Relaxed structures: GeSe2

The amount of P in GeSe2 was varied, by putting it in place of one Se atom in cells of 27, 12 and 6 atoms. In each cell the atoms and the lattice relaxed.

GeSe2 (P-3m1), relaxed in LDA (GPAW):
{"group": "P-3m1", "cell": {"a": 3.575, "c": 5.716}, "sites": [["Ge", "1a", 0, 0, 0], ["Se", "2d", "1/3", "2/3", 0.7387]]}

P substituting for Se in GeSe2 (P-3m1), 5.56% P, relaxed in rev-vdW-DF2 (VASP):
{"group": "R3m", "cell": {"a": 10.978, "c": 17.128}, "sites": [["Ge", "9b", 0.2168, 0.1084, 0.7816], ["Ge", "9b", 0.222, 0.444, 0.7749], ["Ge", "9b", 0.2221, 0.111, 0.4459], ["P", "3a", 0, 0, 0.8596], ["Se", "3a", 0, 0, 0.1966], ["Se", "3a", 0, 0, 0.5344], ["Se", "9b", 0.1093, 0.5546, 0.026], ["Se", "9b", 0.1099, 0.555, 0.3548], ["Se", "9b", 0.1111, 0.2222, 0.0208], ["Se", "18c", 0.0033, 0.3361, 0.8662]]}

P substituting for Se in GeSe2 (P-3m1), 5.56% P, relaxed in LDA (CP2K):
{"group": "R3m", "cell": {"a": 10.839, "c": 16.449}, "sites": [["Ge", "9b", 0.217, 0.1085, 0.7829], ["Ge", "9b", 0.2215, 0.1107, 0.4446], ["Ge", "9b", 0.222, 0.444, 0.7751], ["P", "3a", 0, 0, 0.863], ["Se", "3a", 0, 0, 0.1987], ["Se", "3a", 0, 0, 0.535], ["Se", "9b", 0.1087, 0.5544, 0.0236], ["Se", "9b", 0.1105, 0.221, 0.0184], ["Se", "9b", 0.111, 0.5555, 0.3542], ["Se", "18c", 0.0005, 0.3307, 0.2012]]}

P substituting for Se in GeSe2 (P-3m1), 12.5% P, relaxed in rev-vdW-DF2 (VASP):
12
Lattice="-3.6713 -0.5779 -5.7731 3.6713 -0.5779 -5.7731 -3.6713 -6.6725 -0.6566" pbc="T T T"
Ge -1.836 -4.291 -11.67
Se -3.518 -5.793 -9.848
P -1.836 -5.857 -8.222
Se -3.714 -2.815 -7.49
Se 0.043 -2.815 -7.49
Ge -1.836 -3.957 -6.226
Ge -0.036 -0.75 -5.985
Se -1.836 -1.7 -4.525
Se 1.836 -1.547 -4.442
Se -3.825 -5.215 -4.074
Se -1.836 -5.386 -2.377
Ge 0.036 -0.172 -0.212

P substituting for Se in GeSe2 (P-3m1), 12.5% P, relaxed in LDA (CP2K):
12
Lattice="-3.6167 -0.5269 -5.4018 3.6167 -0.5269 -5.4018 -3.6167 -6.58 -0.5647" pbc="T T T"
Ge -1.808 -4.152 -10.833
Se -3.487 -5.563 -9.278
P -1.808 -5.816 -7.584
Se -3.659 -2.78 -7.023
Se 0.043 -2.78 -7.023
Ge -1.808 -3.899 -5.781
Ge -0.018 -0.689 -5.624
Se -1.808 -1.568 -4.173
Se 1.808 -1.47 -4.08
Se -3.747 -5.037 -3.876
Se -1.808 -5.307 -2.148
Ge 0.018 -0.162 -0.222

P substituting for Se in GeSe2 (P-3m1), 25% P, relaxed in rev-vdW-DF2 (VASP) (doubtful):
6
Lattice="1.8701 -3.2392 0 1.9972 3.3125 0.1173 0.3214 0.1856 10.5689" pbc="T T T"
Ge 1.984 3.275 0.161
Se 1.802 -1.148 2.076
P 2.309 1.304 3.611
Ge 3.991 0.116 5.15
Se 2.191 -0.924 6.473
Se 2.207 1.245 9.325

P substituting for Se in GeSe2 (P-3m1), 25% P, relaxed in LDA (GPAW):
6
Lattice="1.8301 -3.1698 0 1.9307 3.2279 0.1137 0.3145 0.1816 10.1598" pbc="T T T"
Ge 1.91 3.187 0.186
Se 1.759 -1.127 1.92
P 2.212 1.249 3.499
Ge 2.086 3.289 4.941
Se 2.148 -0.902 6.28
Se 2.134 1.203 8.938

P substituting for Se in GeSe2 (P-3m1), 25% P, relaxed in r2SCAN+rVV10 (VASP):
6
Lattice="1.831 -3.1713 0 1.9863 3.261 0.1656 0.4437 0.2561 10.7371" pbc="T T T"
Ge 1.97 3.223 0.296
Se 1.716 -1.152 2.011
P 2.37 1.339 3.768
Ge 2.202 3.357 5.205
Se 2.241 -0.849 6.522
Se 2.296 1.297 9.608
